Crystal record: PtAu4Zn4 (I4/mmm)

This crystal was derived from PtAu4Ag4 (I4/mmm) by replacing Ag by Zn.

Method
r2SCAN: meta-GGA DFT (VASP), gave the structure
PBEsol: plane-wave DFT (VASP), relaxed for itself
PET-MAD-S 1.6: machine-learned potential, relaxed for itself

Computing times, on virtual CPUs of a shared Intel Xeon server
Method | k-points | One run
r2SCAN (VASP) | 8×8×8 | not given
r2SCAN (GPAW) | 8×8×8 | 7.5 min on 8 CPUs
PBEsol (VASP) | 8×8×8 | not given
PET-MAD-S 1.6 | n/a | under 1 s on 1 CPU
One run is the wall time to compute the 9-atom cell from scratch, at fixed geometry with those k-points, plus any analysis of its bands, orbitals and charges, which differs between methods.

A machine-learned potential finds that this structure, once disturbed, distorts and gains at least 21 meV per atom. The density of states is a broadened average over interpolated bands, and can be 20% or more from the value at the Fermi level itself.

Properties
Property | Method and value
Formation energy (eV/atom) | r2SCAN gives −0.240, PBEsol gives −0.231, PET-MAD-S 1.6 gives −0.263
Volume per atom (Å³) | r2SCAN gives 15.69, PBEsol gives 15.34, PET-MAD-S 1.6 gives 15.69
Density of states at E_F (states/eV per atom) | r2SCAN gives 0.32, PBEsol gives 0.34

It has no band gap in r2SCAN.

Stability
At 0 K, PET-MAD-S 1.6 finds it unstable against strain.

Structure
The crystal is tetragonal (I4/mmm). Its primitive cell in fractional coordinates:
a, b, c = 6.467, 6.467, 6.467 Å; α, β, γ = 94.63°, 94.63°, 147°
Zn 0.3376 0.3376 0.6751
Zn 0.6624 0.6624 0.3249
Zn 0.3376 0.6624 0
Zn 0.6624 0.3376 0
Pt 0 0 0
Au 0 0.3208 0.3208
Au 0 0.6792 0.6792
Au 0.3208 0 0.3208
Au 0.6792 0 0.6792